Relaxed structures from a DFT study of Ru on Y's site in YOF (R-3m)

They can include metastable forms and reference structures, such as a clean host or a free molecule. Learned potentials proposed many of the starting structures, and made any amorphous part.

A periodic cell (F22O22RuY21, charge +1, net moment 2 μB), relaxed in DD-RSH-CAM:
66
Lattice="7.5924 -6.5752 0 -7.5924 -2.1917 6.2998 -1.8981 -7.6711 -6.2998" pbc="T T T"
F -0.037 -8.779 -5.559
Y 3.755 -13.159 -4.609
Y -1.887 -9.835 -4.56
Y 1.908 -9.876 -4.542
O 1.937 -14.205 -3.965
O 1.905 -7.649 -4.004
O -1.896 -7.545 -3.963
O 3.81 -11.095 -3.926
O -0.049 -10.932 -3.916
O -0.004 -13.183 -2.283
O 1.979 -9.873 -2.342
O 5.704 -9.795 -2.341
O -1.899 -9.446 -2.273
O -3.662 -6.858 -2.169
O -0.097 -6.871 -2.199
Ru -1.887 -7.531 -2.015
Y 5.715 -7.635 -1.784
Y -3.845 -10.933 -1.722
Y 0.069 -10.942 -1.699
Y 3.851 -10.945 -1.715
Y -5.713 -7.746 -1.703
Y 1.946 -7.732 -1.707
Y 0.003 -4.352 -1.694
F -1.909 -11.881 -0.876
F 1.981 -12.051 -0.798
F 1.834 -5.497 -0.781
F -1.865 -5.315 -0.762
F -5.694 -12.007 -0.69
F -7.561 -8.817 -0.657
F 3.824 -8.804 -0.681
F 0.011 -2.205 -0.702
F -4.13 -9.025 -0.524
F 0.34 -9.017 -0.527
F -1.887 -7.66 0.208
F -1.861 -14.152 0.61
F 0.002 -11.203 0.719
F 5.744 -7.654 0.698
F -5.767 -7.582 0.705
F 2 -7.585 0.73
F -3.779 -4.383 0.731
F 3.732 -4.362 0.687
F 0.039 -4.348 0.717
F -3.762 -11.135 0.802
Y -7.536 -8.768 1.705
Y -3.779 -8.784 1.702
Y 0.013 -8.751 1.689
Y 3.797 -8.757 1.736
Y -1.891 -5.462 1.711
Y -1.879 -12.088 1.761
Y -5.685 -5.502 1.757
Y 1.894 -5.469 1.779
O -1.865 -9.815 2.229
O 1.871 -9.867 2.255
O -3.748 -6.617 2.255
O -0.036 -6.58 2.251
O -1.831 -3.259 2.339
O -7.583 -6.69 2.421
O -3.847 -2.218 3.932
O -3.773 -8.786 4.006
O 0.005 -8.739 4
O -5.672 -5.472 3.984
O -1.923 -5.476 3.987
Y -3.792 -6.591 4.526
Y -0.02 -6.551 4.531
Y -5.711 -3.287 4.523
F -1.91 -7.646 5.647
